Relaxed structures: TiSiO4

Biaxial strain was applied to TiSiO4 in the (001) plane. Positive strain is tensile. Indices refer to the conventional cell of the ordered crystal (F-43m). The atoms and the rest of the lattice relaxed, so that the only stress is the imposed one.

TiSiO4 (F-43m), relaxed in LAK (VASP):
{"group": "F-43m", "cell": {"a": 7.915}, "sites": [["O", "16e", 0.1321, 0.1321, 0.8679], ["Si", "4d", 0.25, 0.25, 0.75], ["Ti", "4a", 0, 0, 0]]}

TiSiO4 (F-43m), relaxed in LDA+U (SIESTA):
{"group": "F-43m", "cell": {"a": 7.904}, "sites": [["O", "16e", 0.1317, 0.1317, 0.8683], ["Si", "4d", 0.25, 0.25, 0.75], ["Ti", "4a", 0, 0, 0]]}

TiSiO4 (F-43m), -1.5% biaxial strain in the (001) plane, relaxed in PBE (VASP):
{"group": "I-4m2", "cell": {"a": 5.538, "c": 8.127}, "sites": [["O", "8i", 0, 0.2621, 0.1321], ["Si", "2c", 0, 0.5, 0.25], ["Ti", "2a", 0, 0, 0]]}

TiSiO4 (F-43m), -1.5% biaxial strain in the (001) plane, relaxed in LAK (VASP):
{"group": "I-4m2", "cell": {"a": 5.513, "c": 8.09}, "sites": [["O", "8i", 0, 0.2633, 0.1328], ["Si", "2c", 0, 0.5, 0.25], ["Ti", "2a", 0, 0, 0]]}

TiSiO4 (F-43m), -1.5% biaxial strain in the (001) plane, relaxed in LDA+U (SIESTA):
{"group": "I-4m2", "cell": {"a": 5.505, "c": 8.085}, "sites": [["O", "8i", 0, 0.2626, 0.1325], ["Si", "2c", 0, 0.5, 0.25], ["Ti", "2a", 0, 0, 0]]}

TiSiO4 (F-43m), -0.75% biaxial strain in the (001) plane, relaxed in PBE (VASP):
{"group": "I-4m2", "cell": {"a": 5.58, "c": 8.039}, "sites": [["O", "8i", 0, 0.2625, 0.1318], ["Si", "2c", 0, 0.5, 0.25], ["Ti", "2a", 0, 0, 0]]}

TiSiO4 (F-43m), -0.75% biaxial strain in the (001) plane, relaxed in LAK (VASP):
{"group": "I-4m2", "cell": {"a": 5.555, "c": 8.003}, "sites": [["O", "8i", 0, 0.2637, 0.1324], ["Si", "2c", 0, 0.5, 0.25], ["Ti", "2a", 0, 0, 0]]}

TiSiO4 (F-43m), -0.75% biaxial strain in the (001) plane, relaxed in LDA+U (SIESTA):
{"group": "I-4m2", "cell": {"a": 5.547, "c": 7.995}, "sites": [["O", "8i", 0, 0.2631, 0.1321], ["Si", "2c", 0, 0.5, 0.25], ["Ti", "2a", 0, 0, 0]]}

TiSiO4 (F-43m), +0.75% biaxial strain in the (001) plane, relaxed in PBE (VASP):
{"group": "I-4m2", "cell": {"a": 5.664, "c": 7.861}, "sites": [["O", "8i", 0, 0.2632, 0.1311], ["Si", "2c", 0, 0.5, 0.25], ["Ti", "2a", 0, 0, 0]]}

TiSiO4 (F-43m), +0.75% biaxial strain in the (001) plane, relaxed in LAK (VASP):
{"group": "I-4m2", "cell": {"a": 5.639, "c": 7.825}, "sites": [["O", "8i", 0, 0.2646, 0.1317], ["Si", "2c", 0, 0.5, 0.25], ["Ti", "2a", 0, 0, 0]]}

TiSiO4 (F-43m), +0.75% biaxial strain in the (001) plane, relaxed in LDA+U (SIESTA):
{"group": "I-4m2", "cell": {"a": 5.631, "c": 7.812}, "sites": [["O", "8i", 0, 0.2639, 0.1313], ["Si", "2c", 0, 0.5, 0.25], ["Ti", "2a", 0, 0, 0]]}

TiSiO4 (F-43m), +1.5% biaxial strain in the (001) plane, relaxed in PBE (VASP):
{"group": "I-4m2", "cell": {"a": 5.706, "c": 7.771}, "sites": [["O", "8i", 0, 0.2636, 0.1307], ["Si", "2c", 0, 0.5, 0.25], ["Ti", "2a", 0, 0, 0]]}

TiSiO4 (F-43m), +1.5% biaxial strain in the (001) plane, relaxed in PBEsol (GPAW):
{"group": "I-4m2", "cell": {"a": 5.692, "c": 7.749}, "sites": [["O", "8i", 0, 0.2627, 0.1303], ["Si", "2c", 0, 0.5, 0.25], ["Ti", "2a", 0, 0, 0]]}

TiSiO4 (F-43m), +1.5% biaxial strain in the (001) plane, relaxed in LAK (VASP):
{"group": "I-4m2", "cell": {"a": 5.681, "c": 7.732}, "sites": [["O", "8i", 0, 0.265, 0.1313], ["Si", "2c", 0, 0.5, 0.25], ["Ti", "2a", 0, 0, 0]]}

TiSiO4 (F-43m), +1.5% biaxial strain in the (001) plane, relaxed in LDA+U (SIESTA):
{"group": "I-4m2", "cell": {"a": 5.673, "c": 7.719}, "sites": [["O", "8i", 0, 0.2643, 0.131], ["Si", "2c", 0, 0.5, 0.25], ["Ti", "2a", 0, 0, 0]]}

TiSiO4 (F-43m), +1.5% biaxial strain in the (001) plane, other dimensions held, relaxed in PBE (VASP):
{"group": "I-4m2", "cell": {"a": 5.706, "c": 7.951}, "sites": [["O", "8i", 0, 0.2633, 0.1312], ["Si", "2c", 0, 0.5, 0.25], ["Ti", "2a", 0, 0, 0]]}

TiSiO4 (F-43m), +1.5% biaxial strain in the (001) plane, other dimensions held, relaxed in LAK (VASP):
{"group": "I-4m2", "cell": {"a": 5.681, "c": 7.915}, "sites": [["O", "8i", 0, 0.2646, 0.1319], ["Si", "2c", 0, 0.5, 0.25], ["Ti", "2a", 0, 0, 0]]}

TiSiO4 (F-43m), +1.5% biaxial strain in the (001) plane, other dimensions held, relaxed in LDA+U (SIESTA):
{"group": "I-4m2", "cell": {"a": 5.673, "c": 7.904}, "sites": [["O", "8i", 0, 0.2639, 0.1315], ["Si", "2c", 0, 0.5, 0.25], ["Ti", "2a", 0, 0, 0]]}
